Relaxed structures: LaNbO4

In LaNbO4, every O atom was replaced by S or Se. Each began in the structure of LaNbO4, and the atoms and the lattice relaxed within its symmetry.

LaNbO4 (C2/c), relaxed in r2SCAN (VASP):
{"group": "C2/c", "cell": {"a": 7.373, "b": 11.538, "c": 5.225, "beta": 131.22}, "sites": [["La", "4e", 0, 0.3708, 0.25], ["Nb", "4e", 0, 0.1054, 0.75], ["O", "8f", 0.1495, 0.2049, 0.6603], ["O", "8f", 0.2378, 0.0331, 0.1821]]}
